Crystal record: TaSbNbVO10 (Pm)

This crystal was built from Ta2NbVO10 (Pm; itself made from Ta2O5 by substitution) by replacing 50% of the Ta by Sb in an ordered pattern.

Quantum ESPRESSO relaxed the cell in PBEsol, with GBRV 1.5 ultrasoft PBEsol pseudopotentials, cutoffs of 50 Ry for the orbitals and 400 Ry for the density, and Gaussian smearing of 0.02 eV. That geometry also served for the hybrid PBE0 (VASP). A copy was also relaxed with the machine-learned potential PET-MAD-S 1.6.

Computing times, on virtual CPUs of a shared server
Method | k-points | One run
PBEsol (Quantum ESPRESSO) | 4×7×2 | 2.4 min on 8 CPUs
SCAN (VASP) | 4×7×2 | not given
PBE0 (VASP) | 3×4×1 | not given
PET-MAD-S 1.6 | n/a | under 1 s on 1 CPU
One run is the wall time to compute the 14-atom cell from scratch, at fixed geometry with those k-points, plus any analysis of its bands, orbitals and charges, which differs between methods.

The PBE0 k-mesh misses a band edge, which was reached by a step of 0.08 eV along the PBEsol bands.

The crystal is monoclinic, Pm (No. 6), with a = 5.058 Å, b = 3.463 Å, c = 12.318 Å, β = 90.9°. Its sites are O 1a (0.191, 0, 0.1428), 1a (0.754, 0, 0.8779), 1a (0.783, 0, 0.3633), 1a (0.239, 0, 0.6260), 1b (0.263, 1/2, 0.2902), 1b (0.717, 1/2, 0.7112), 1b (0.774, 1/2, 0.1947), 1b (0.221, 1/2, 0.7921), 1b (0.037, 1/2, 0.0066), 1b (0.519, 1/2, 0.4973); V 1b (0.090, 1/2, 0.1497); Nb 1b (0.906, 1/2, 0.8597); Sb 1b (0.611, 1/2, 0.3459); Ta 1b (0.395, 1/2, 0.6424).

At 0 K, PET-MAD-S 1.6 finds it unstable, with imaginary vibration at the zone centre (down to 346i cm⁻¹).

Property | Method and value
Band gap (eV) | PBEsol gives 1.24, PBE0 gives 3.37
Formation energy (eV/atom) | PBEsol gives −2.184
Volume per atom (Å³) | PBEsol gives 15.41, PET-MAD-S 1.6 gives 15.28
Harmonic-mean electron mass (m_e) | PBEsol gives 1.493

In PBEsol the gap is indirect; the valence edge is mainly O p; the conduction edge is mainly V d, O p and Sb s.